Relaxed structures: Cs2O

Biaxial strain was applied to Cs2O in the (0001) plane. Positive strain is tensile. The atoms and the rest of the lattice relaxed, so that the only stress is the imposed one.

Cs2O (R-3m), relaxed in MS2 (VASP):
{"group": "R-3m", "cell": {"a": 4.194, "c": 20.686}, "sites": [["Cs", "6c", 0, 0, 0.2609], ["O", "3a", 0, 0, 0]]}

Cs2O (R-3m), relaxed in PBE (CP2K):
{"group": "R-3m", "cell": {"a": 4.26, "c": 21.801}, "sites": [["Cs", "6c", 0, 0, 0.2632], ["O", "3a", 0, 0, 0]]}

Cs2O (R-3m), -1.2% biaxial strain in the (0001) plane, relaxed in PBEsol (VASP):
{"group": "R-3m", "cell": {"a": 4.075, "c": 20.938}, "sites": [["Cs", "6c", 0, 0, 0.2602], ["O", "3a", 0, 0, 0]]}

Cs2O (R-3m), -1.2% biaxial strain in the (0001) plane, relaxed in MS2 (VASP):
{"group": "R-3m", "cell": {"a": 4.143, "c": 20.965}, "sites": [["Cs", "6c", 0, 0, 0.2609], ["O", "3a", 0, 0, 0]]}

Cs2O (R-3m), -1.2% biaxial strain in the (0001) plane, relaxed in PBE (CP2K):
{"group": "R-3m", "cell": {"a": 4.21, "c": 21.982}, "sites": [["Cs", "6c", 0, 0, 0.2631], ["O", "3a", 0, 0, 0]]}

Cs2O (R-3m), -2.4% biaxial strain in the (0001) plane, relaxed in PBEsol (VASP):
{"group": "R-3m", "cell": {"a": 4.026, "c": 21.156}, "sites": [["Cs", "6c", 0, 0, 0.26], ["O", "3a", 0, 0, 0]]}

Cs2O (R-3m), -2.4% biaxial strain in the (0001) plane, relaxed in MS2 (VASP):
{"group": "R-3m", "cell": {"a": 4.093, "c": 21.202}, "sites": [["Cs", "6c", 0, 0, 0.2607], ["O", "3a", 0, 0, 0]]}

Cs2O (R-3m), -2.4% biaxial strain in the (0001) plane, relaxed in PBE (CP2K):
{"group": "R-3m", "cell": {"a": 4.159, "c": 22.032}, "sites": [["Cs", "6c", 0, 0, 0.2625], ["O", "3a", 0, 0, 0]]}

Cs2O (R-3m), -3.6% biaxial strain in the (0001) plane, relaxed in PBEsol (VASP):
{"group": "R-3m", "cell": {"a": 3.976, "c": 21.259}, "sites": [["Cs", "6c", 0, 0, 0.2595], ["O", "3a", 0, 0, 0]]}

Cs2O (R-3m), -3.6% biaxial strain in the (0001) plane, relaxed in MS2 (VASP):
{"group": "R-3m", "cell": {"a": 4.043, "c": 21.467}, "sites": [["Cs", "6c", 0, 0, 0.2607], ["O", "3a", 0, 0, 0]]}

Cs2O (R-3m), -3.6% biaxial strain in the (0001) plane, relaxed in PBE (CP2K):
{"group": "R-3m", "cell": {"a": 4.108, "c": 22.304}, "sites": [["Cs", "6c", 0, 0, 0.2626], ["O", "3a", 0, 0, 0]]}

Cs2O (R-3m), -3.6% biaxial strain in the (0001) plane, other dimensions held, relaxed in PBEsol (VASP):
{"group": "R-3m", "cell": {"a": 3.976, "c": 20.647}, "sites": [["Cs", "6c", 0, 0, 0.2575], ["O", "3a", 0, 0, 0]]}

Cs2O (R-3m), -3.6% biaxial strain in the (0001) plane, other dimensions held, relaxed in MS2 (VASP):
{"group": "R-3m", "cell": {"a": 4.043, "c": 20.754}, "sites": [["Cs", "6c", 0, 0, 0.2585], ["O", "3a", 0, 0, 0]]}

Cs2O (R-3m), -3.6% biaxial strain in the (0001) plane, other dimensions held, relaxed in PBE (CP2K):
{"group": "R-3m", "cell": {"a": 4.108, "c": 21.821}, "sites": [["Cs", "6c", 0, 0, 0.2612], ["O", "3a", 0, 0, 0]]}
